Orthorhombic Ag2ZnSiSe2Te2 from first principles

This crystal was built from Cu2ZnSiSe2Te2 (Fmm2) by replacing Cu by Ag.

VASP relaxed the cell in HSE06, with PBE PAW potentials (Si, Zn, Se, Ag, Te_GW), a 500 eV cutoff, Gaussian smearing of 0.1 eV, 25% exact exchange screened at 0.2 1/Å, and energies, forces and stresses corrected to twice the k-points along each axis by r2SCAN's change. A copy was also relaxed with r2SCAN (VASP), the machine-learned potential PET-OMAD-S and PBEsol (VASP).

Computing times, on virtual CPUs of a shared Intel Xeon server
Method | k-points | One run
HSE06 (VASP) | 3×3×3 | 5.7 min on 16 CPUs
PBEsol (VASP) | 8×8×8 | 1.7 min on 4 CPUs
r2SCAN (VASP) | 8×8×8 | 3.6 min on 16 CPUs
PET-OMAD-S | n/a | under 1 s on 1 CPU
One run is the wall time to compute the 8-atom cell from scratch, at fixed geometry with those k-points, plus any analysis of its bands, orbitals and charges, which differs between methods. Semilocal runs correct the energies, forces and stresses of HSE06 (VASP) for a coarse k-mesh, and a single run's time leaves them out.

Spin-orbit coupling is left out of the properties listed below, though the crystal holds Te. The HSE06 k-mesh is coarse, which can put its gap about 0.05 eV off. The density of states is a broadened average over interpolated bands, and can be 20% or more from the value at the Fermi level itself.

data_Ag2ZnSiSe2Te2
_symmetry_space_group_name_H-M 'Fmm2'
_symmetry_Int_Tables_number 42
_cell_length_a 8.145
_cell_length_b 8.449
_cell_length_c 12.673
_cell_angle_alpha 90
_cell_angle_beta 90
_cell_angle_gamma 90
loop_
_atom_site_label
_atom_site_fract_x
_atom_site_fract_y
_atom_site_fract_z
Si1 0 0 0.7306
Ag1 0.25 0.25 0.4995
Zn1 0 0 0.2327
Se1 0.2682 0 0.125
Te1 0 0.2622 0.3495

Band gap (eV): HSE06 gives 0.74, r2SCAN gives 0.24, PBEsol gives 0.00
Formation energy (eV/atom): HSE06 gives −0.352, r2SCAN gives −0.296, PET-OMAD-S gives −0.192, PBEsol gives −0.193
Volume per atom (Å³): HSE06 gives 27.25, r2SCAN gives 27.02, PET-OMAD-S gives 26.32, PBEsol gives 26.29
Bulk modulus (GPa): PET-OMAD-S gives 53
Density of states within 0.4 eV of E_F (states/eV per atom): PBEsol gives 0.09

At 0 K, PET-OMAD-S finds no imaginary vibration in a supercell of 64 atoms.